Computed properties of K3Mg2CdF9 (P-3m1)

This crystal was derived from KZnF3 (Pm-3m) by replacing Zn by Mg, then replacing 33.3% of the Mg by Cd in an ordered pattern.

VASP relaxed the cell in r2SCAN, with PBE PAW potentials (F, Mg, K_sv, Cd), a 520 eV cutoff, Gaussian smearing of 0.02 eV. That geometry also served for the hybrid HSEsol (VASP). A copy was also relaxed with PBEsol (GPAW).

Computing times, on virtual CPUs of a shared Intel Xeon server
Method | k-points | One run
r2SCAN (VASP) | 6×6×4 | not given
r2SCAN (GPAW) | 6×6×4 | 11 min on 8 CPUs
PBEsol (GPAW) | 6×6×4 | 6.2 min on 4 CPUs
MS2 (GPAW) | 6×6×4 | 13 min on 6 CPUs
HSEsol (VASP) | 3×3×2 | not given
One run is the wall time to compute the 15-atom cell from scratch, at fixed geometry with those k-points, plus any analysis of its bands, orbitals and charges, which differs between methods.

Property | r2SCAN | HSEsol | PBEsol
Band gap (eV) | 6.29 | 7.51 | 5.31
Formation energy (eV/atom) | −3.299 | n/a | −2.988
Volume per atom (Å³) | 13.84 | n/a | 13.94
Harmonic-mean electron mass (m_e) | 0.627 | n/a | 0.582

In r2SCAN the gap is indirect; the valence edge is mainly F p and Cd d; the conduction edge is mainly Cd s and F s.

At 0 K, the machine-learned potential PET-MAD-S 1.6 finds a vibration that is very soft or unstable.

The crystal is trigonal (P-3m1). Its primitive cell in POSCAR format:
K3Mg2CdF9
1.0
4.0937 0 4.0937
0 4.0937 4.0937
-4.1281 -4.1281 4.1281
F K Cd Mg
9 3 1 2
Direct
0.9816 0.5092 0.0172
0.3333 0.8333 0.3333
0.6851 0.1575 0.6495
0.5092 0.9816 0.0172
0.8333 0.3333 0.3333
0.1575 0.6851 0.6495
0.1575 0.1575 0.6495
0.5092 0.5092 0.0172
0.8333 0.8333 0.3333
0 0 0.001
0.3333 0.3333 0.3333
0.6667 0.6667 0.6656
0.3333 0.3333 0.8333
0.6667 0.6667 0.181
0 0 0.4856

Mg has 6 F at 1.97 to 1.99 Å; Cd has 6 F at 2.20 Å.